Relaxed structures: YPd6Sb

In YPd6Sb, one Sb atom in 4 was replaced by In or Pb. All runs used one cell of 32 atoms, in which the atoms and the lattice relaxed.

YPd6Sb (P4/mmm), relaxed in optPBE-vdW (VASP):
{"group": "P4/mmm", "cell": {"a": 5.778, "c": 4.14}, "sites": [["Pd", "2f", 0, 0.5, 0], ["Pd", "4k", 0.2515, 0.2515, 0.5], ["Sb", "1c", 0.5, 0.5, 0], ["Y", "1a", 0, 0, 0]]}

In substituting for Sb in YPd6Sb (P4/mmm), 1 in 4, relaxed in r2SCAN (VASP):
{"group": "I4/mmm", "cell": {"a": 11.424, "c": 8.181}, "sites": [["In", "2a", 0, 0, 0], ["Pd", "8i", 0, 0.2501, 0], ["Pd", "8j", 0, 0.2512, 0.5], ["Pd", "16k", 0.1231, 0.3769, 0.25], ["Pd", "16m", 0.1232, 0.1232, 0.2518], ["Sb", "2b", 0, 0, 0.5], ["Sb", "4c", 0, 0.5, 0], ["Y", "8h", 0.2492, 0.2492, 0]]}

In substituting for Sb in YPd6Sb (P4/mmm), 1 in 4, relaxed in PBEsol (VASP):
{"group": "I4/mmm", "cell": {"a": 11.326, "c": 8.089}, "sites": [["In", "2a", 0, 0, 0], ["Pd", "8i", 0, 0.2502, 0], ["Pd", "8j", 0, 0.2512, 0.5], ["Pd", "16k", 0.1233, 0.3767, 0.25], ["Pd", "16m", 0.1235, 0.1235, 0.2518], ["Sb", "2b", 0, 0, 0.5], ["Sb", "4c", 0, 0.5, 0], ["Y", "8h", 0.2492, 0.2492, 0]]}

In substituting for Sb in YPd6Sb (P4/mmm), 1 in 4, relaxed in optPBE-vdW (VASP):
{"group": "I4/mmm", "cell": {"a": 11.556, "c": 8.27}, "sites": [["In", "2b", 0, 0, 0.5], ["Pd", "8i", 0, 0.2509, 0], ["Pd", "8j", 0, 0.2498, 0.5], ["Pd", "16k", 0.1237, 0.3763, 0.25], ["Pd", "16m", 0.1238, 0.1238, 0.2487], ["Sb", "2a", 0, 0, 0], ["Sb", "4c", 0, 0.5, 0], ["Y", "8h", 0.2494, 0.2494, 0.5]]}

Pb substituting for Sb in YPd6Sb (P4/mmm), 1 in 4, relaxed in r2SCAN (VASP):
{"group": "I4/mmm", "cell": {"a": 11.439, "c": 8.215}, "sites": [["Pb", "2b", 0, 0, 0.5], ["Pd", "8i", 0, 0.2523, 0], ["Pd", "8j", 0, 0.2531, 0.5], ["Pd", "16k", 0.1234, 0.3766, 0.25], ["Pd", "16m", 0.1245, 0.1245, 0.2459], ["Sb", "2a", 0, 0, 0], ["Sb", "4c", 0, 0.5, 0], ["Y", "8h", 0.2493, 0.2493, 0.5]]}

Pb substituting for Sb in YPd6Sb (P4/mmm), 1 in 4, relaxed in PBEsol (VASP):
{"group": "I4/mmm", "cell": {"a": 11.343, "c": 8.114}, "sites": [["Pb", "2a", 0, 0, 0], ["Pd", "8i", 0, 0.2527, 0], ["Pd", "8j", 0, 0.2521, 0.5], ["Pd", "16k", 0.1235, 0.3765, 0.25], ["Pd", "16m", 0.1246, 0.1246, 0.254], ["Sb", "2b", 0, 0, 0.5], ["Sb", "4c", 0, 0.5, 0], ["Y", "8h", 0.2492, 0.2492, 0]]}

Pb substituting for Sb in YPd6Sb (P4/mmm), 1 in 4, relaxed in optPBE-vdW (VASP):
{"group": "I4/mmm", "cell": {"a": 11.577, "c": 8.3}, "sites": [["Pb", "2b", 0, 0, 0.5], ["Pd", "8i", 0, 0.252, 0], ["Pd", "8j", 0, 0.2529, 0.5], ["Pd", "16k", 0.124, 0.376, 0.25], ["Pd", "16m", 0.1251, 0.1251, 0.2462], ["Sb", "2a", 0, 0, 0], ["Sb", "4c", 0, 0.5, 0], ["Y", "8h", 0.2493, 0.2493, 0.5]]}
